Relaxed structures: Y2Rh3GaGe4

In Y2Rh3GaGe4, one Ga atom in 4 was replaced by Cd, In or Pb. All runs used one cell of 40 atoms, in which the atoms and the lattice relaxed.

Y2Rh3GaGe4 (P-4m2), relaxed in HSE06:
{"group": "P-4m2", "cell": {"a": 4.15, "c": 10.29}, "sites": [["Ga", "1b", 0.5, 0.5, 0], ["Ge", "1c", 0.5, 0.5, 0.5], ["Ge", "1d", 0, 0, 0.5], ["Ge", "2g", 0, 0.5, 0.1454], ["Rh", "1a", 0, 0, 0], ["Rh", "2g", 0, 0.5, 0.377], ["Y", "2g", 0, 0.5, 0.7435]]}

Y2Rh3GaGe4 (P-4m2), relaxed in HISS:
{"group": "P-4m2", "cell": {"a": 4.137, "c": 10.241}, "sites": [["Ga", "1b", 0.5, 0.5, 0], ["Ge", "1c", 0.5, 0.5, 0.5], ["Ge", "1d", 0, 0, 0.5], ["Ge", "2g", 0, 0.5, 0.1452], ["Rh", "1a", 0, 0, 0], ["Rh", "2g", 0, 0.5, 0.3775], ["Y", "2g", 0, 0.5, 0.7436]]}

Cd substituting for Ga in Y2Rh3GaGe4 (P-4m2), 1 in 4, relaxed in r2SCAN:
{"group": "I-4m2", "cell": {"a": 8.347, "c": 20.643}, "sites": [["Cd", "2a", 0, 0, 0], ["Ga", "2b", 0, 0, 0.5], ["Ga", "4f", 0, 0.5, 0.5003], ["Ge", "2c", 0, 0.5, 0.25], ["Ge", "2d", 0, 0.5, 0.75], ["Ge", "4e", 0, 0, 0.2514], ["Ge", "8h", 0.2488, 0.2512, 0.25], ["Ge", "8i", 0, 0.25, 0.4288], ["Ge", "8i", 0, 0.2588, 0.9256], ["Rh", "8g", 0.2465, 0.2465, 0], ["Rh", "8i", 0, 0.2494, 0.8104], ["Rh", "8i", 0, 0.251, 0.3127], ["Y", "8i", 0, 0.2481, 0.6281], ["Y", "8i", 0, 0.2523, 0.1301]]}

Cd substituting for Ga in Y2Rh3GaGe4 (P-4m2), 1 in 4, relaxed in PBEsol:
{"group": "I-4m2", "cell": {"a": 8.286, "c": 20.577}, "sites": [["Cd", "2a", 0, 0, 0], ["Ga", "2b", 0, 0, 0.5], ["Ga", "4f", 0, 0.5, 0.5002], ["Ge", "2c", 0, 0.5, 0.25], ["Ge", "2d", 0, 0.5, 0.75], ["Ge", "4e", 0, 0, 0.2514], ["Ge", "8h", 0.2488, 0.2512, 0.25], ["Ge", "8i", 0, 0.2499, 0.4288], ["Ge", "8i", 0, 0.2581, 0.9258], ["Rh", "8g", 0.2469, 0.2469, 0], ["Rh", "8i", 0, 0.2493, 0.8108], ["Rh", "8i", 0, 0.251, 0.3131], ["Y", "8i", 0, 0.2481, 0.628], ["Y", "8i", 0, 0.2521, 0.1299]]}

Cd substituting for Ga in Y2Rh3GaGe4 (P-4m2), 1 in 4, relaxed in HSE06:
{"group": "I-4m2", "cell": {"a": 8.337, "c": 20.564}, "sites": [["Cd", "2a", 0, 0, 0], ["Ga", "2b", 0, 0, 0.5], ["Ga", "4f", 0, 0.5, 0.5], ["Ge", "2c", 0, 0.5, 0.25], ["Ge", "2d", 0, 0.5, 0.75], ["Ge", "4e", 0, 0, 0.251], ["Ge", "8h", 0.2491, 0.2509, 0.25], ["Ge", "8i", 0, 0.2499, 0.4283], ["Ge", "8i", 0, 0.2588, 0.9254], ["Rh", "8g", 0.2465, 0.2465, 0], ["Rh", "8i", 0, 0.2496, 0.8101], ["Rh", "8i", 0, 0.2506, 0.3119], ["Y", "8i", 0, 0.248, 0.6281], ["Y", "8i", 0, 0.2528, 0.1303]]}

Cd substituting for Ga in Y2Rh3GaGe4 (P-4m2), 1 in 4, relaxed in HISS:
{"group": "I-4m2", "cell": {"a": 8.317, "c": 20.447}, "sites": [["Cd", "2a", 0, 0, 0], ["Ga", "2b", 0, 0, 0.5], ["Ga", "4f", 0, 0.5, 0.5], ["Ge", "2c", 0, 0.5, 0.25], ["Ge", "2d", 0, 0.5, 0.75], ["Ge", "4e", 0, 0, 0.251], ["Ge", "8h", 0.2491, 0.2509, 0.25], ["Ge", "8i", 0, 0.2499, 0.4286], ["Ge", "8i", 0, 0.2594, 0.9255], ["Rh", "8g", 0.2462, 0.2462, 0], ["Rh", "8i", 0, 0.2496, 0.8098], ["Rh", "8i", 0, 0.2507, 0.3117], ["Y", "8i", 0, 0.248, 0.6281], ["Y", "8i", 0, 0.253, 0.1304]]}

In substituting for Ga in Y2Rh3GaGe4 (P-4m2), 1 in 4, relaxed in r2SCAN:
{"group": "I-4m2", "cell": {"a": 8.338, "c": 20.72}, "sites": [["Ga", "2b", 0, 0, 0.5], ["Ga", "4f", 0, 0.5, 0.5003], ["Ge", "2c", 0, 0.5, 0.25], ["Ge", "2d", 0, 0.5, 0.75], ["Ge", "4e", 0, 0, 0.2522], ["Ge", "8h", 0.2478, 0.2522, 0.25], ["Ge", "8i", 0, 0.2502, 0.429], ["Ge", "8i", 0, 0.261, 0.924], ["In", "2a", 0, 0, 0], ["Rh", "8g", 0.245, 0.245, 0], ["Rh", "8i", 0, 0.2492, 0.8095], ["Rh", "8i", 0, 0.2516, 0.3133], ["Y", "8i", 0, 0.2472, 0.6282], ["Y", "8i", 0, 0.2519, 0.1305]]}

In substituting for Ga in Y2Rh3GaGe4 (P-4m2), 1 in 4, relaxed in PBEsol:
{"group": "I-4m2", "cell": {"a": 8.28, "c": 20.646}, "sites": [["Ga", "2b", 0, 0, 0.5], ["Ga", "4f", 0, 0.5, 0.5], ["Ge", "2c", 0, 0.5, 0.25], ["Ge", "2d", 0, 0.5, 0.75], ["Ge", "4e", 0, 0, 0.2523], ["Ge", "8h", 0.2478, 0.2522, 0.25], ["Ge", "8i", 0, 0.25, 0.4291], ["Ge", "8i", 0, 0.2614, 0.9242], ["In", "2a", 0, 0, 0], ["Rh", "8g", 0.2452, 0.2452, 0], ["Rh", "8i", 0, 0.2489, 0.8099], ["Rh", "8i", 0, 0.2518, 0.3137], ["Y", "8i", 0, 0.2471, 0.628], ["Y", "8i", 0, 0.2518, 0.1304]]}

In substituting for Ga in Y2Rh3GaGe4 (P-4m2), 1 in 4, relaxed in HSE06:
{"group": "I-4m2", "cell": {"a": 8.329, "c": 20.634}, "sites": [["Ga", "2b", 0, 0, 0.5], ["Ga", "4f", 0, 0.5, 0.5001], ["Ge", "2c", 0, 0.5, 0.25], ["Ge", "2d", 0, 0.5, 0.75], ["Ge", "4e", 0, 0, 0.2519], ["Ge", "8h", 0.248, 0.252, 0.25], ["Ge", "8i", 0, 0.2501, 0.4285], ["Ge", "8i", 0, 0.2604, 0.9239], ["In", "2a", 0, 0, 0], ["Rh", "8g", 0.2456, 0.2456, 0], ["Rh", "8i", 0, 0.2496, 0.8092], ["Rh", "8i", 0, 0.2513, 0.3125], ["Y", "8i", 0, 0.2472, 0.6282], ["Y", "8i", 0, 0.2518, 0.1304]]}

In substituting for Ga in Y2Rh3GaGe4 (P-4m2), 1 in 4, relaxed in HISS:
{"group": "I-4m2", "cell": {"a": 8.304, "c": 20.531}, "sites": [["Ga", "2b", 0, 0, 0.5], ["Ga", "4f", 0, 0.5, 0.5002], ["Ge", "2c", 0, 0.5, 0.25], ["Ge", "2d", 0, 0.5, 0.75], ["Ge", "4e", 0, 0, 0.2518], ["Ge", "8h", 0.248, 0.252, 0.25], ["Ge", "8i", 0, 0.2502, 0.4287], ["Ge", "8i", 0, 0.2604, 0.924], ["In", "2a", 0, 0, 0], ["Rh", "8g", 0.2454, 0.2454, 0], ["Rh", "8i", 0, 0.2497, 0.8089], ["Rh", "8i", 0, 0.2513, 0.3123], ["Y", "8i", 0, 0.2471, 0.6281], ["Y", "8i", 0, 0.2517, 0.1304]]}

Pb substituting for Ga in Y2Rh3GaGe4 (P-4m2), 1 in 4, relaxed in r2SCAN:
{"group": "I-4m2", "cell": {"a": 8.366, "c": 20.735}, "sites": [["Ga", "2b", 0, 0, 0.5], ["Ga", "4f", 0, 0.5, 0.004], ["Ge", "2c", 0, 0.5, 0.25], ["Ge", "2d", 0, 0.5, 0.75], ["Ge", "4e", 0, 0, 0.2494], ["Ge", "8h", 0.2495, 0.2505, 0.75], ["Ge", "8i", 0, 0.2501, 0.4257], ["Ge", "8i", 0, 0.2702, 0.9253], ["Pb", "2a", 0, 0, 0], ["Rh", "8g", 0.2396, 0.2396, 0.5], ["Rh", "8i", 0, 0.2504, 0.3107], ["Rh", "8i", 0, 0.2505, 0.8113], ["Y", "8i", 0, 0.246, 0.6304], ["Y", "8i", 0, 0.2507, 0.131]]}

Pb substituting for Ga in Y2Rh3GaGe4 (P-4m2), 1 in 4, relaxed in PBEsol:
{"group": "I-4m2", "cell": {"a": 8.309, "c": 20.649}, "sites": [["Ga", "2b", 0, 0, 0.5], ["Ga", "4f", 0, 0.5, 0.005], ["Ge", "2c", 0, 0.5, 0.25], ["Ge", "2d", 0, 0.5, 0.75], ["Ge", "4e", 0, 0, 0.2492], ["Ge", "8h", 0.2494, 0.2506, 0.75], ["Ge", "8i", 0, 0.2493, 0.4256], ["Ge", "8i", 0, 0.2713, 0.9257], ["Pb", "2a", 0, 0, 0], ["Rh", "8g", 0.2404, 0.2404, 0.5], ["Rh", "8i", 0, 0.2501, 0.3108], ["Rh", "8i", 0, 0.2505, 0.8118], ["Y", "8i", 0, 0.246, 0.6303], ["Y", "8i", 0, 0.2506, 0.1307]]}

Pb substituting for Ga in Y2Rh3GaGe4 (P-4m2), 1 in 4, relaxed in HSE06:
{"group": "I-4m2", "cell": {"a": 8.346, "c": 20.676}, "sites": [["Ga", "2b", 0, 0, 0.5], ["Ga", "4f", 0, 0.5, 0.0038], ["Ge", "2c", 0, 0.5, 0.25], ["Ge", "2d", 0, 0.5, 0.75], ["Ge", "4e", 0, 0, 0.2497], ["Ge", "8h", 0.2497, 0.2503, 0.75], ["Ge", "8i", 0, 0.2499, 0.4256], ["Ge", "8i", 0, 0.269, 0.9249], ["Pb", "2a", 0, 0, 0], ["Rh", "8g", 0.2409, 0.2409, 0.5], ["Rh", "8i", 0, 0.2504, 0.8108], ["Rh", "8i", 0, 0.2507, 0.3104], ["Y", "8i", 0, 0.2461, 0.6305], ["Y", "8i", 0, 0.2505, 0.1309]]}

Pb substituting for Ga in Y2Rh3GaGe4 (P-4m2), 1 in 4, relaxed in HISS:
{"group": "I-4m2", "cell": {"a": 8.32, "c": 20.57}, "sites": [["Ga", "2b", 0, 0, 0.5], ["Ga", "4f", 0, 0.5, 0.0036], ["Ge", "2c", 0, 0.5, 0.25], ["Ge", "2d", 0, 0.5, 0.75], ["Ge", "4e", 0, 0, 0.2498], ["Ge", "8h", 0.2498, 0.2502, 0.75], ["Ge", "8i", 0, 0.25, 0.4259], ["Ge", "8i", 0, 0.2688, 0.9249], ["Pb", "2a", 0, 0, 0], ["Rh", "8g", 0.2419, 0.2419, 0.5], ["Rh", "8i", 0, 0.2505, 0.8105], ["Rh", "8i", 0, 0.2507, 0.3103], ["Y", "8i", 0, 0.2459, 0.6304], ["Y", "8i", 0, 0.2506, 0.131]]}
